Relaxed structures: Ta3MoC2

In Ta3MoC2, one C atom in 8 (next to 3 Mo and 3 Ta) was replaced by B, N or Si. All runs used one cell of 24 atoms, in which the atoms and the lattice relaxed.

Ta3MoC2 (P3m1), relaxed in BEEF-vdW (VASP):
{"group": "P3m1", "cell": {"a": 3.111, "c": 9.745}, "sites": [["C", "1a", 0, 0, 0.5058], ["C", "1a", 0, 0, 0.997], ["Mo", "1c", "2/3", "1/3", 0.6246], ["Ta", "1b", "1/3", "2/3", 0.3782], ["Ta", "1b", "1/3", "2/3", 0.8684], ["Ta", "1c", "2/3", "1/3", 0.126]]}

B substituting for C (next to 3 Mo and 3 Ta) in Ta3MoC2 (P3m1), 1 in 8, relaxed in r2SCAN (VASP):
{"group": "P3m1", "cell": {"a": 6.215, "c": 9.736}, "sites": [["B", "1a", 0, 0, 0.4911], ["C", "1a", 0, 0, 0.0033], ["C", "3d", 0.0001, 0.5001, 0.0032], ["C", "3d", 0.5001, 0.0003, 0.4947], ["Mo", "1b", "1/3", "2/3", 0.3753], ["Mo", "3d", 0.3378, 0.1689, 0.3733], ["Ta", "1b", "1/3", "2/3", 0.8747], ["Ta", "1c", "2/3", "1/3", 0.1314], ["Ta", "1c", "2/3", "1/3", 0.6219], ["Ta", "3d", 0.1666, 0.3333, 0.1316], ["Ta", "3d", 0.1676, 0.3353, 0.6234], ["Ta", "3d", 0.3335, 0.1667, 0.8745]]}

B substituting for C (next to 3 Mo and 3 Ta) in Ta3MoC2 (P3m1), 1 in 8, relaxed in PBEsol (Quantum ESPRESSO):
{"group": "P3m1", "cell": {"a": 6.174, "c": 9.682}, "sites": [["B", "1a", 0, 0, 0.4908], ["C", "1a", 0, 0, 0.0033], ["C", "3d", 0.0002, 0.5001, 0.0033], ["C", "3d", 0.5001, 0.0002, 0.4941], ["Mo", "1b", "1/3", "2/3", 0.3759], ["Mo", "3d", 0.3386, 0.1693, 0.3735], ["Ta", "1b", "1/3", "2/3", 0.875], ["Ta", "1c", "2/3", "1/3", 0.1315], ["Ta", "1c", "2/3", "1/3", 0.6216], ["Ta", "3d", 0.1666, 0.3332, 0.1318], ["Ta", "3d", 0.1678, 0.3356, 0.6233], ["Ta", "3d", 0.3334, 0.1667, 0.8747]]}

B substituting for C (next to 3 Mo and 3 Ta) in Ta3MoC2 (P3m1), 1 in 8, relaxed in BEEF-vdW (VASP):
{"group": "P3m1", "cell": {"a": 6.23, "c": 9.774}, "sites": [["B", "1a", 0, 0, 0.491], ["C", "1a", 0, 0, 0.0032], ["C", "3d", 0.0002, 0.5001, 0.0031], ["C", "3d", 0.5001, 0.0002, 0.4946], ["Mo", "1b", "1/3", "2/3", 0.3757], ["Mo", "3d", 0.3382, 0.1691, 0.3735], ["Ta", "1b", "1/3", "2/3", 0.8749], ["Ta", "1c", "2/3", "1/3", 0.1311], ["Ta", "1c", "2/3", "1/3", 0.6219], ["Ta", "3d", 0.1666, 0.3332, 0.1315], ["Ta", "3d", 0.1677, 0.3354, 0.6234], ["Ta", "3d", 0.3334, 0.1667, 0.8745]]}

N substituting for C (next to 3 Mo and 3 Ta) in Ta3MoC2 (P3m1), 1 in 8, relaxed in r2SCAN (VASP):
{"group": "P3m1", "cell": {"a": 6.207, "c": 9.68}, "sites": [["C", "1a", 0, 0, 0.0029], ["C", "3d", 0.5, 0.0001, 0.0029], ["C", "3d", 0.5, 0.0001, 0.4942], ["Mo", "1b", "1/3", "2/3", 0.3749], ["Mo", "3d", 0.335, 0.1675, 0.3749], ["N", "1a", 0, 0, 0.4976], ["Ta", "1b", "1/3", "2/3", 0.873], ["Ta", "1c", "2/3", "1/3", 0.1329], ["Ta", "1c", "2/3", "1/3", 0.6222], ["Ta", "3d", 0.1668, 0.3336, 0.1318], ["Ta", "3d", 0.1669, 0.3337, 0.6216], ["Ta", "3d", 0.3332, 0.1666, 0.8736]]}

N substituting for C (next to 3 Mo and 3 Ta) in Ta3MoC2 (P3m1), 1 in 8, relaxed in PBEsol (Quantum ESPRESSO):
{"group": "P3m1", "cell": {"a": 6.168, "c": 9.621}, "sites": [["C", "1a", 0, 0, 0.0029], ["C", "3d", 0, 0.5, 0.4935], ["C", "3d", 0.5001, 0.0001, 0.0029], ["Mo", "1b", "1/3", "2/3", 0.3754], ["Mo", "3d", 0.3339, 0.1669, 0.376], ["N", "1a", 0, 0, 0.4962], ["Ta", "1b", "1/3", "2/3", 0.8734], ["Ta", "1c", "2/3", "1/3", 0.1327], ["Ta", "1c", "2/3", "1/3", 0.6218], ["Ta", "3d", 0.1668, 0.3335, 0.1318], ["Ta", "3d", 0.1668, 0.3336, 0.6211], ["Ta", "3d", 0.3333, 0.1666, 0.874]]}

N substituting for C (next to 3 Mo and 3 Ta) in Ta3MoC2 (P3m1), 1 in 8, relaxed in BEEF-vdW (VASP):
{"group": "P3m1", "cell": {"a": 6.224, "c": 9.717}, "sites": [["C", "1a", 0, 0, 0.0028], ["C", "3d", 0.5, 0, 0.4941], ["C", "3d", 0.5, 0.0001, 0.0028], ["Mo", "1b", "1/3", "2/3", 0.3753], ["Mo", "3d", 0.3351, 0.1675, 0.3753], ["N", "1a", 0, 0, 0.4974], ["Ta", "1b", "1/3", "2/3", 0.8732], ["Ta", "1c", "2/3", "1/3", 0.1326], ["Ta", "1c", "2/3", "1/3", 0.6221], ["Ta", "3d", 0.1668, 0.3336, 0.1315], ["Ta", "3d", 0.167, 0.3341, 0.6216], ["Ta", "3d", 0.3333, 0.1666, 0.8737]]}

Si substituting for C (next to 3 Mo and 3 Ta) in Ta3MoC2 (P3m1), 1 in 8, relaxed in r2SCAN (VASP):
{"group": "P3m1", "cell": {"a": 6.289, "c": 9.779}, "sites": [["C", "1a", 0, 0, 0.004], ["C", "3d", 0.0008, 0.5004, 0.4966], ["C", "3d", 0.0012, 0.5006, 0.0028], ["Mo", "1b", "1/3", "2/3", 0.3772], ["Mo", "3d", 0.3626, 0.1813, 0.367], ["Si", "1a", 0, 0, 0.483], ["Ta", "1b", "1/3", "2/3", 0.8753], ["Ta", "1c", "2/3", "1/3", 0.1278], ["Ta", "1c", "2/3", "1/3", 0.6233], ["Ta", "3d", 0.1672, 0.3345, 0.1302], ["Ta", "3d", 0.1737, 0.3474, 0.6303], ["Ta", "3d", 0.3329, 0.1665, 0.8762]]}

Si substituting for C (next to 3 Mo and 3 Ta) in Ta3MoC2 (P3m1), 1 in 8, relaxed in PBEsol (Quantum ESPRESSO):
{"group": "P3m1", "cell": {"a": 6.246, "c": 9.726}, "sites": [["C", "1a", 0, 0, 0.004], ["C", "3d", 0.0009, 0.5004, 0.4961], ["C", "3d", 0.0013, 0.5007, 0.0029], ["Mo", "1b", "1/3", "2/3", 0.3778], ["Mo", "3d", 0.3644, 0.1822, 0.3671], ["Si", "1a", 0, 0, 0.4821], ["Ta", "1b", "1/3", "2/3", 0.876], ["Ta", "1c", "2/3", "1/3", 0.1272], ["Ta", "1c", "2/3", "1/3", 0.6231], ["Ta", "3d", 0.1672, 0.3343, 0.1304], ["Ta", "3d", 0.1738, 0.3477, 0.6304], ["Ta", "3d", 0.3329, 0.1664, 0.8765]]}

Si substituting for C (next to 3 Mo and 3 Ta) in Ta3MoC2 (P3m1), 1 in 8, relaxed in BEEF-vdW (VASP):
{"group": "P3m1", "cell": {"a": 6.303, "c": 9.823}, "sites": [["C", "1a", 0, 0, 0.0039], ["C", "3d", 0.0008, 0.5004, 0.4967], ["C", "3d", 0.0013, 0.5006, 0.0028], ["Mo", "1b", "1/3", "2/3", 0.3776], ["Mo", "3d", 0.3634, 0.1817, 0.367], ["Si", "1a", 0, 0, 0.4823], ["Ta", "1b", "1/3", "2/3", 0.876], ["Ta", "1c", "2/3", "1/3", 0.1268], ["Ta", "1c", "2/3", "1/3", 0.6233], ["Ta", "3d", 0.1672, 0.3343, 0.1301], ["Ta", "3d", 0.1736, 0.3473, 0.6305], ["Ta", "3d", 0.3329, 0.1664, 0.8762]]}
